Relaxed structures: MoSSe

One point defect at a time was put into MoSSe: Mo-on-Se antisite; Mo vacancy (next to 6 Se); Mo vacancy (next to 6 S). The perfect cell has 24 atoms. Its lattice was held, and the atoms relaxed.

MoSSe (P-6m2), relaxed in rev-vdW-DF2 (VASP):
{"group": "P-6m2", "cell": {"a": 3.232, "c": 12.679}, "sites": [["Mo", "1b", 0, 0, 0.5], ["Mo", "1c", "1/3", "2/3", 0], ["S", "2h", "1/3", "2/3", 0.3779], ["Se", "2g", 0, 0, 0.1343]]}

A neutral Mo-on-Se antisite in MoSSe (P-6m2), 24-atom cell, spin-polarized, relaxed in rev-vdW-DF2 (VASP):
{"group": "P3m1", "cell": {"a": 6.465, "c": 12.679}, "sites": [["Mo", "1a", 0, 0, 0.1539], ["Mo", "1a", 0, 0, 0.4976], ["Mo", "1c", "2/3", "1/3", 0.0027], ["Mo", "3d", 0.1623, 0.3245, 0.0024], ["Mo", "3d", 0.5004, 0.0007, 0.4952], ["S", "1c", "2/3", "1/3", 0.3734], ["S", "1c", "2/3", "1/3", 0.6177], ["S", "3d", 0.1646, 0.3293, 0.3735], ["S", "3d", 0.1675, 0.335, 0.6181], ["Se", "1a", 0, 0, 0.8656], ["Se", "3d", 0.5003, 0.0005, 0.8684], ["Se", "3d", 0.5021, 0.0042, 0.1387]]}

A neutral Mo vacancy (next to 6 Se) in MoSSe (P-6m2), 24-atom cell, relaxed in rev-vdW-DF2 (VASP):
{"group": "P-6m2", "cell": {"a": 6.465, "c": 12.679}, "sites": [["Mo", "1d", "1/3", "2/3", 0.5], ["Mo", "3j", 0.0057, 0.5028, 0], ["Mo", "3k", 0.3333, 0.1667, 0.5], ["S", "2g", 0, 0, 0.378], ["S", "6n", 0.5001, 0.0002, 0.3778], ["Se", "2h", "1/3", "2/3", 0.1357], ["Se", "6n", 0.3214, 0.1607, 0.1307]]}

A neutral Mo vacancy (next to 6 S) in MoSSe (P-6m2), 24-atom cell, spin-polarized, relaxed in rev-vdW-DF2 (VASP):
{"group": "P-6m2", "cell": {"a": 6.465, "c": 12.679}, "sites": [["Mo", "1e", "2/3", "1/3", 0], ["Mo", "3j", 0.1666, 0.3332, 0], ["Mo", "3k", 0.0091, 0.5045, 0.5], ["S", "2i", "2/3", "1/3", 0.3799], ["S", "6n", 0.1703, 0.3407, 0.3787], ["Se", "2g", 0, 0, 0.1344], ["Se", "6n", 0.5, 0.0001, 0.1344]]}
